Relaxed structures: InGaSeTe

The amount of Cd in a sheet of InGaSeTe was varied, by putting it in place of one In atom in cells of 36 and 16 atoms. In each cell the atoms and the in-plane lattice relaxed.

A sheet of InGaSeTe, relaxed in PBE (GPAW):
4
Lattice="4.0891 0 0 -2.0446 3.5413 0 0 0 18.2216" pbc="T T F"
Se 2.045 1.18 6.491
Ga 0 0 7.557
In 0 0 10.198
Te 2.045 1.18 11.725

Cd substituting for In in a sheet of InGaSeTe, 11.1% Cd, relaxed in PBE (GPAW):
36
Lattice="12.1445 0 0 -6.0722 10.5174 0 0 0 18.2216" pbc="T T F"
Se 2.036 1.175 6.419
Se 10.109 1.175 6.419
Se 6.072 8.167 6.419
Se 6.072 1.167 6.487
Se 0 4.664 6.488
Se 4.047 4.675 6.487
Se 8.098 4.675 6.487
Se -2.033 8.185 6.488
Se 2.033 8.185 6.488
Ga 4.017 0.026 7.54
Ga 8.127 0.026 7.54
Ga 2.031 3.466 7.54
Ga 6.072 3.506 7.55
Ga 10.114 3.466 7.54
Ga 0 7.012 7.544
Ga 4.086 7.026 7.54
Ga 8.059 7.026 7.54
Ga 0 0 7.628
Cd 0 0 10.203
In 3.991 0.025 10.185
In 8.154 0.025 10.185
In 2.017 3.443 10.185
In 10.127 3.443 10.185
In 6.072 3.506 10.188
In 0 7.012 10.177
In 4.099 7.049 10.185
In 8.046 7.049 10.185
Te 6.072 1.154 11.736
Te 0 4.667 11.737
Te 4.036 4.682 11.736
Te 8.109 4.682 11.736
Te -2.03 8.184 11.737
Te 2.03 8.184 11.737
Te 2.022 1.168 11.833
Te 10.122 1.168 11.833
Te 6.072 8.182 11.833

Cd substituting for In in a sheet of InGaSeTe, 25% Cd, relaxed in PBE (GPAW):
16
Lattice="7.9844 0 0 -3.9922 6.9147 0 0 0 18.2216" pbc="T T F"
Se 2 1.155 6.406
Se 5.985 1.155 6.406
Se 3.992 4.606 6.406
Se 0 4.61 6.499
Ga 3.992 0.046 7.519
Ga 2.036 3.434 7.519
Ga 5.948 3.434 7.519
Ga 0 0 7.614
Cd 0 0 10.171
In 3.992 0.05 10.171
In 2.039 3.432 10.171
In 5.945 3.432 10.171
Te 0 4.61 11.741
Te 1.997 1.153 11.857
Te 5.987 1.153 11.857
Te 3.992 4.608 11.857
